Relaxed structures: Y2Ni2Ga

Films of Y2Ni2Ga with (100) faces were cut to different thicknesses. Each has the bulk's composition, and bare surfaces. The in-plane lattice was held at the bulk's, and all atoms relaxed.

The (100) surface of Y2Ni2Ga (Immm), 4.1 Å film, relaxed in r2SCAN:
10
Lattice="5.3239 0 0 0 8.2619 0 0 0 15.0692" pbc="T T F"
Ga 0 0 6.243
Y 2.662 1.907 6.368
Y 2.662 6.355 6.368
Ni 1.136 4.131 7.04
Ni 4.188 4.131 7.04
Ni 1.526 0 8.03
Ni 3.798 0 8.03
Y 0 2.224 8.701
Y 0 6.038 8.701
Ga 2.662 4.131 8.826

The (100) surface of Y2Ni2Ga (Immm), 4.1 Å film, relaxed in PBEsol:
10
Lattice="5.2792 0 0 0 8.1879 0 0 0 15.0692" pbc="T T F"
Ga 0 0 6.255
Y 2.64 1.862 6.399
Y 2.64 6.326 6.399
Ni 1.139 4.094 6.996
Ni 4.14 4.094 6.996
Ni 1.501 0 8.073
Ni 3.779 0 8.073
Y 0 2.232 8.67
Y 0 5.956 8.67
Ga 2.64 4.094 8.814

The (100) surface of Y2Ni2Ga (Immm), 6.2 Å film, relaxed in r2SCAN:
15
Lattice="5.3239 0 0 0 8.2619 0 0 0 17.1382" pbc="T T F"
Y 2.662 1.809 6.447
Y 2.662 6.453 6.447
Ga 0 0 6.597
Ni 1.157 4.131 6.674
Ni 4.167 4.131 6.674
Ni 1.506 0 8.569
Ni 3.818 0 8.569
Y 0 2.422 8.569
Ga 2.662 4.131 8.569
Y 0 5.84 8.569
Ga 0 0 10.541
Ni 1.157 4.131 10.464
Ni 4.167 4.131 10.464
Y 2.662 1.809 10.691
Y 2.662 6.453 10.691

The (100) surface of Y2Ni2Ga (Immm), 6.2 Å film, relaxed in PBEsol:
15
Lattice="5.2792 0 0 0 8.1879 0 0 0 17.1382" pbc="T T F"
Y 2.64 1.778 6.483
Y 2.64 6.41 6.483
Ga 0 0 6.598
Ni 1.155 4.094 6.681
Ni 4.124 4.094 6.681
Ni 1.486 0 8.569
Ni 3.793 0 8.569
Y 0 2.409 8.569
Ga 2.64 4.094 8.569
Y 0 5.779 8.569
Ga 0 0 10.54
Ni 1.155 4.094 10.458
Ni 4.124 4.094 10.458
Y 2.64 1.778 10.655
Y 2.64 6.41 10.655

The (100) surface of Y2Ni2Ga (Immm), 8.3 Å film, relaxed in r2SCAN:
20
Lattice="5.3239 0 0 0 8.2619 0 0 0 19.2072" pbc="T T F"
Y 2.662 1.766 6.431
Y 2.662 6.496 6.431
Ga 0 0 6.459
Ni 1.178 4.131 6.7
Ni 4.146 4.131 6.7
Ni 1.45 0 8.453
Ni 3.873 0 8.453
Y 0 2.44 8.579
Ga 2.662 4.131 8.642
Y 0 5.822 8.579
Ga 0 0 10.565
Y 2.662 1.691 10.628
Y 2.662 6.571 10.628
Ni 1.212 4.131 10.755
Ni 4.112 4.131 10.755
Ni 1.484 0 12.508
Ni 3.84 0 12.508
Ga 2.662 4.131 12.748
Y 0 2.365 12.777
Y 0 5.897 12.777

The (100) surface of Y2Ni2Ga (Immm), 8.3 Å film, relaxed in PBEsol:
20
Lattice="5.2792 0 0 0 8.1879 0 0 0 19.2072" pbc="T T F"
Ga 0 0 6.472
Y 2.64 1.744 6.471
Y 2.64 6.444 6.471
Ni 1.176 4.094 6.72
Ni 4.103 4.094 6.72
Ni 1.435 0 8.465
Ni 3.844 0 8.465
Y 0 2.422 8.587
Y 0 5.766 8.587
Ga 2.64 4.094 8.658
Ga 0 0 10.549
Y 2.64 1.672 10.62
Y 2.64 6.516 10.62
Ni 1.204 4.094 10.742
Ni 4.075 4.094 10.742
Ni 1.464 0 12.487
Ni 3.815 0 12.487
Y 0 2.35 12.736
Ga 2.64 4.094 12.735
Y 0 5.838 12.736
